Relaxed structures: CoPd

Films of CoPd with (100) faces were cut to different thicknesses. Each has the bulk's composition, and bare surfaces. Indices refer to the conventional cell of the ordered crystal (C2/m). On the cubic axes of the simpler crystal in which Co and Pd aren't told apart, (100) is of the type {111}. The in-plane lattice was held at the bulk's, and all atoms relaxed.

CoPd (C2/m), spin-polarized, relaxed in PBE:
{"group": "C2/m", "cell": {"a": 8.945, "b": 2.681, "c": 4.571, "beta": 103.35}, "sites": [["Co", "4i", 0.1384, 0.5, 0.8726], ["Pd", "4i", 0.1165, 0, 0.3522]]}

The (100) surface of CoPd (C2/m), 4.4 Å film, spin-polarized, relaxed in PBE:
4
Lattice="2.6814 0 0 0 4.5712 0 0 0 15.3246" pbc="T T F"
Pd 0 3.203 6.513
Co 1.341 0.89 6.746
Co 0 0.143 8.579
Pd 1.341 2.401 8.812

The (100) surface of CoPd (C2/m), 8.7 Å film, spin-polarized, relaxed in PBE:
8
Lattice="2.6814 0 0 0 4.5712 0 0 0 19.6766" pbc="T T F"
Pd 0 3.057 6.512
Co 1.341 0.761 6.717
Co 0 0.019 8.563
Pd 1.341 2.284 8.869
Pd 1.341 4.353 10.808
Co 0 2.047 11.113
Co 1.341 1.305 12.96
Pd 0 3.58 13.165

The (100) surface of CoPd (C2/m), 13.1 Å film, spin-polarized, relaxed in PBE:
12
Lattice="2.6814 0 0 0 4.5712 0 0 0 24.0286" pbc="T T F"
Pd 0 3.098 6.511
Co 1.341 0.788 6.726
Co 0 0.064 8.592
Pd 1.341 2.316 8.84
Pd 1.341 4.23 10.839
Co 0 1.91 11.056
Co 1.341 1.189 12.972
Pd 0 3.44 13.19
Pd 0 0.783 15.188
Co 1.341 3.034 15.436
Co 0 2.31 17.302
Pd 1.341 0 17.518

The (100) surface of CoPd (C2/m), 17.4 Å film, spin-polarized, relaxed in PBE:
16
Lattice="2.6814 0 0 0 4.5712 0 0 0 28.3805" pbc="T T F"
Pd 0 3.057 6.509
Co 1.341 0.755 6.718
Co 0 0.017 8.572
Pd 1.341 2.273 8.853
Pd 1.341 4.257 10.815
Co 0 1.923 11.085
Co 1.341 1.233 13.028
Pd 0 3.479 13.15
Pd 0 0.653 15.231
Co 1.341 2.898 15.353
Co 0 2.209 17.295
Pd 1.341 4.446 17.565
Pd 1.341 1.858 19.527
Co 0 4.115 19.809
Co 1.341 3.376 21.663
Pd 0 1.075 21.872
